Relaxed structures: Y8As4P3S

One point defect at a time was put into Y8As4P3S: As-on-P antisite; Y vacancy (next to 3 As, 2 P and 1 S). The perfect cell has 32 atoms. Its lattice was held, and the atoms relaxed.

A neutral As-on-P antisite in Y8As4P3S (R-3m), 32-atom cell, relaxed in r2SCAN:
{"group": "C2/m", "cell": {"a": 14.046, "b": 8.109, "c": 14.043, "beta": 109.48}, "sites": [["As", "2a", 0, 0, 0], ["As", "4i", 0.2494, 0, 0.7484], ["As", "4i", 0.2497, 0.5, 0.7496], ["As", "8j", 0.0001, 0.2502, 0.2503], ["P", "2d", 0, 0.5, 0.5], ["P", "4e", 0.25, 0.25, 0], ["P", "4f", 0.25, 0.25, 0.5], ["S", "2b", 0, 0.5, 0], ["S", "2c", 0, 0, 0.5], ["Y", "4i", 0.1259, 0.5, 0.3785], ["Y", "4i", 0.1271, 0, 0.8765], ["Y", "4i", 0.1273, 0.5, 0.8767], ["Y", "4i", 0.1274, 0, 0.377], ["Y", "8j", 0.1249, 0.2531, 0.6226], ["Y", "8j", 0.1267, 0.2499, 0.1248]]}

A neutral As-on-P antisite in Y8As4P3S (R-3m), 32-atom cell, relaxed in PBEsol:
{"group": "C2/m", "cell": {"a": 13.863, "b": 8.004, "c": 13.866, "beta": 109.47}, "sites": [["As", "2d", 0, 0.5, 0.5], ["As", "4i", 0.2493, 0.5, 0.2482], ["As", "4i", 0.2498, 0, 0.2497], ["As", "8j", 0.0001, 0.2498, 0.7503], ["P", "2a", 0, 0, 0], ["P", "4e", 0.25, 0.25, 0], ["P", "4f", 0.25, 0.25, 0.5], ["S", "2b", 0, 0.5, 0], ["S", "2c", 0, 0, 0.5], ["Y", "4i", 0.126, 0, 0.8788], ["Y", "4i", 0.1271, 0, 0.3773], ["Y", "4i", 0.1273, 0.5, 0.8776], ["Y", "4i", 0.1273, 0.5, 0.3767], ["Y", "8j", 0.1245, 0.2474, 0.122], ["Y", "8j", 0.1265, 0.2493, 0.6243]]}

A neutral Y vacancy (next to 3 As, 2 P and 1 S) in Y8As4P3S (R-3m), 32-atom cell, relaxed in r2SCAN:
31
Lattice="-4.0547 7.023 0 4.0547 7.023 0 0 -4.682 -13.2392" pbc="T T T"
As -2.031 -1.151 -13.23
As -4.037 2.331 -13.236
As -0.019 2.334 -13.23
Y -0.002 -2.369 -11.571
Y -2.048 1.182 -11.559
Y 2.051 1.186 -11.571
Y 0.001 4.681 -11.55
S -0.002 0.001 -9.944
P -2.028 3.507 -9.936
P 2.028 3.511 -9.936
P 0.003 7.026 -9.936
Y -2.005 5.84 -8.279
Y -0.019 9.375 -8.273
Y 0.028 2.383 -8.241
Y 2.005 5.808 -8.241
As -2.027 1.17 -6.627
As -4.047 4.685 -6.627
As 0.002 4.681 -6.614
As -2.026 8.186 -6.627
Y -0.01 0.006 -4.922
Y -2.003 3.517 -4.941
Y 0.007 6.999 -4.941
P -0.05 2.316 -3.275
P -2.03 5.854 -3.318
P 2.024 5.908 -3.275
S 0.065 9.326 -3.25
Y 0.027 4.666 -1.762
Y -2.056 8.224 -1.76
Y -0.041 11.714 -1.76
Y 2.038 8.187 -1.698
As 2.026 3.512 -0.006

A neutral Y vacancy (next to 3 As, 2 P and 1 S) in Y8As4P3S (R-3m), 32-atom cell, relaxed in PBEsol:
31
Lattice="-4.0019 6.9316 0 4.0019 6.9316 0 0 -4.621 -13.0733" pbc="T T T"
As -2.003 -1.139 -13.07
As -0.015 2.304 -13.07
Y -0.002 -2.333 -11.417
Y -2.017 1.165 -11.405
Y 2.019 1.168 -11.417
Y 0.001 4.621 -11.402
S 0.004 -0.002 -9.81
P -2.002 3.469 -9.803
P 2.001 3.466 -9.812
P -0.003 6.931 -9.803
Y 0.018 2.343 -8.163
Y 1.981 5.745 -8.163
Y -1.986 5.767 -8.173
Y -0.014 9.25 -8.187
As -2.001 1.155 -6.545
As 2 1.179 -6.522
As 0.026 4.606 -6.511
As 3.981 4.61 -6.522
Y -0.01 0.006 -4.857
Y -1.986 3.467 -4.869
Y 0.006 6.918 -4.869
P -0.031 2.296 -3.254
P -2.004 5.778 -3.279
P 1.998 5.81 -3.254
S 0.057 9.209 -3.224
Y 0.022 4.608 -1.734
Y -2.02 8.113 -1.735
Y 2.013 8.08 -1.687
Y -0.033 11.556 -1.735
As 2 3.467 -0.008
As -3.984 6.921 -0.001
